Crystal record: Ba5CaSr3Mg3 (Cmm2)

This crystal was derived from Ba2SrMg (P4/mmm) by replacing 16.7% of the Ba by Ca in an ordered pattern.

r2SCAN: meta-GGA DFT (our DFT code), gave the structure
PBEsol: plane-wave DFT (our DFT code), relaxed for itself
PET-MAD-S 1.6: machine-learned potential, relaxed for itself

Computing times, on virtual CPUs of a shared AMD EPYC server
Method | k-points | One run
r2SCAN (our DFT code) | 6×6×3 | 1.8 min on 2 CPUs
PBEsol (our DFT code) | 6×6×3 | 1.8 min on 1 CPU
PET-MAD-S 1.6 | n/a | under 1 s on 1 CPU
One run is the wall time to compute the 12-atom cell from scratch, at fixed geometry with those k-points, plus any analysis of its bands, orbitals and charges, which differs between methods.

The density of states is a broadened average over interpolated bands, and can be 20% or more from the value at the Fermi level itself.

data_Ba5CaSr3Mg3
_symmetry_space_group_name_H-M 'Cmm2'
_symmetry_Int_Tables_number 35
_cell_length_a 6.169
_cell_length_b 18.527
_cell_length_c 10.434
_cell_angle_alpha 90
_cell_angle_beta 90
_cell_angle_gamma 90
loop_
_atom_site_label
_atom_site_fract_x
_atom_site_fract_y
_atom_site_fract_z
Mg1 0 0.5 0.4857
Mg2 0 0.1623 0.4902
Sr1 0 0.5 0.0172
Sr2 0 0.1634 0.0083
Ca1 0 0 0.3088
Ba1 0 0.3342 0.3008
Ba2 0 0 0.6979
Ba3 0 0.3321 0.6959

Property | Method and value
Formation energy (eV/atom) | r2SCAN gives −0.018, PBEsol gives −0.026, PET-MAD-S 1.6 gives −0.015
Volume per atom (Å³) | r2SCAN gives 49.69, PBEsol gives 45.84, PET-MAD-S 1.6 gives 49.60
Bulk modulus (GPa) | PBEsol gives 14, PET-MAD-S 1.6 gives 11
Density of states within 0.4 eV of E_F (states/eV per atom) | r2SCAN gives 1.15, PBEsol gives 1.24

It has no band gap in r2SCAN. Local-orbital PBEsol in the program CP2K has no result, as it failed a test of convergence.

At 0 K, r2SCAN finds no imaginary vibration at the zone centre. Its r2SCAN energy of mixing from Ba2SrMg and Ca2SrMg in the P4/mmm structure is +7 meV/atom.